Monoclinic Ag2CdSiS2Se2 from first principles

The starting structure is a calculated one from the Open Quantum Materials Database.

Method
HSE06: hybrid DFT (VASP), gave the structure
r2SCAN: meta-GGA DFT (VASP), relaxed for itself
PET-OMat-S: machine-learned potential, relaxed for itself

Computing times, on virtual CPUs of a shared Intel Xeon server
Method | k-points | One run
HSE06 (VASP) | 3×3×3 | 5.4 min on 8 CPUs
r2SCAN (VASP) | 5×5×5 | 6.3 min on 1 CPU
r2SCAN+D3(BJ) (VASP) | 5×5×5 | 5.1 min on 1 CPU
MGGAC (VASP) | 5×5×5 | 4.7 min on 1 CPU
B3LYP (VASP) | 3×3×3 | 1.8 min on 12 CPUs
PET-OMat-S | n/a | under 1 s on 1 CPU
One run is the wall time to compute the 8-atom cell from scratch, at fixed geometry with those k-points, plus any analysis of its bands, orbitals and charges, which differs between methods. Semilocal runs correct the energies, forces and stresses of HSE06 (VASP) for a coarse k-mesh, and a single run's time leaves them out.

The formation energy's elemental references include the S8 molecule. The HSE06 k-mesh is coarse, which can put its gap about 0.05 eV off.

Structure
The crystal is monoclinic, C2 (No. 5), with a = 13.115 Å, b = 5.690 Å, c = 5.694 Å, β = 115.0°. Its sites are Si 2b (0, 0.015, 1/2); S 4c (0.1070, 0.222, 0.386); Se 4c (0.3819, 0.286, 0.166); Ag 4c (0.2500, 0.494, 0.719); Cd 2a (0, 0.502, 0). Cd has 2 S at 2.59 and 2 Se at 2.67 Å; Si has 2 S at 2.13 and 2 Se at 2.29 Å; Ag has 2 S at 2.55 and 2 Se at 2.67 Å.

Properties
Band gap (eV): HSE06 gives 1.74, r2SCAN gives 1.09
Formation energy (eV/atom): HSE06 gives −0.509, r2SCAN gives −0.499, PET-OMat-S gives −0.408
Volume per atom (Å³): HSE06 gives 24.07, r2SCAN gives 23.83, PET-OMat-S gives 24.52
Bulk modulus (GPa): PET-OMat-S gives 50
Harmonic-mean electron mass (m_e): HSE06 gives 0.182, r2SCAN gives 0.170
Harmonic-mean hole mass (m_e): HSE06 gives 1.00, r2SCAN gives 1.02

In HSE06 the gap is indirect. Local-orbital PBEsol in the program GPAW disagrees on the band gap, giving 0.53 eV. PBEsol+D3(BJ) in the program GPAW disagrees on the band gap, giving 0.55 eV.

Stability
At 0 K, PET-OMat-S finds no imaginary vibration in a supercell of 64 atoms.